Relaxed structures: NbN

In NbN, one Nb atom in 27 was replaced by Ag or Au. All runs used one cell of 54 atoms, in which the atoms and the lattice relaxed.

Ag substituting for Nb in NbN (P-6m2), 1 in 27, relaxed in r2SCAN:
{"group": "P-6m2", "cell": {"a": 8.884, "c": 8.611}, "sites": [["Ag", "1f", "2/3", "1/3", 0.5], ["N", "3j", 0.1111, 0.2223, 0], ["N", "3j", 0.1114, 0.5557, 0], ["N", "3j", 0.4469, 0.2234, 0], ["N", "6n", 0.1103, 0.5551, 0.3343], ["N", "6n", 0.1123, 0.2245, 0.3357], ["N", "6n", 0.4267, 0.2133, 0.3234], ["Nb", "1b", 0, 0, 0.5], ["Nb", "1d", "1/3", "2/3", 0.5], ["Nb", "2g", 0, 0, 0.1668], ["Nb", "2h", "1/3", "2/3", 0.1665], ["Nb", "2i", "2/3", "1/3", 0.1725], ["Nb", "6m", 0.3332, 0.0025, 0.5], ["Nb", "12o", 0.0004, 0.3325, 0.1662]]}

Ag substituting for Nb in NbN (P-6m2), 1 in 27, relaxed in PBEsol:
{"group": "P-6m2", "cell": {"a": 8.828, "c": 8.555}, "sites": [["Ag", "1a", 0, 0, 0], ["N", "3k", 0.2194, 0.1097, 0.5], ["N", "3k", 0.2225, 0.4449, 0.5], ["N", "3k", 0.5556, 0.1112, 0.5], ["N", "6n", 0.2219, 0.4438, 0.1659], ["N", "6n", 0.2404, 0.1202, 0.1767], ["N", "6n", 0.5545, 0.109, 0.1646], ["Nb", "1c", "1/3", "2/3", 0], ["Nb", "1e", "2/3", "1/3", 0], ["Nb", "2g", 0, 0, 0.3272], ["Nb", "2h", "1/3", "2/3", 0.3334], ["Nb", "2i", "2/3", "1/3", 0.3331], ["Nb", "6l", 0.333, 0.0024, 0], ["Nb", "12o", 0.3346, 0.0008, 0.3339]]}

Au substituting for Nb in NbN (P-6m2), 1 in 27, relaxed in r2SCAN:
{"group": "P-6m2", "cell": {"a": 8.888, "c": 8.62}, "sites": [["Au", "1f", "2/3", "1/3", 0.5], ["N", "3j", 0.1111, 0.2223, 0], ["N", "3j", 0.1115, 0.5558, 0], ["N", "3j", 0.4473, 0.2236, 0], ["N", "6n", 0.1102, 0.5551, 0.3341], ["N", "6n", 0.1123, 0.2246, 0.3359], ["N", "6n", 0.4231, 0.2116, 0.3207], ["Nb", "1b", 0, 0, 0.5], ["Nb", "1d", "1/3", "2/3", 0.5], ["Nb", "2g", 0, 0, 0.1668], ["Nb", "2h", "1/3", "2/3", 0.1666], ["Nb", "2i", "2/3", "1/3", 0.1732], ["Nb", "6m", 0.3336, 0.0031, 0.5], ["Nb", "12o", 0.0008, 0.3326, 0.1659]]}

Au substituting for Nb in NbN (P-6m2), 1 in 27, relaxed in PBEsol:
{"group": "P-6m2", "cell": {"a": 8.833, "c": 8.564}, "sites": [["Au", "1f", "2/3", "1/3", 0.5], ["N", "3j", 0.111, 0.2221, 0], ["N", "3j", 0.1117, 0.5559, 0], ["N", "3j", 0.4476, 0.2238, 0], ["N", "6n", 0.1104, 0.5552, 0.334], ["N", "6n", 0.1122, 0.2245, 0.3356], ["N", "6n", 0.4228, 0.2114, 0.3208], ["Nb", "1b", 0, 0, 0.5], ["Nb", "1d", "1/3", "2/3", 0.5], ["Nb", "2g", 0, 0, 0.167], ["Nb", "2h", "1/3", "2/3", 0.1666], ["Nb", "2i", "2/3", "1/3", 0.1732], ["Nb", "6m", 0.334, 0.0033, 0.5], ["Nb", "12o", 0.0009, 0.3327, 0.1658]]}
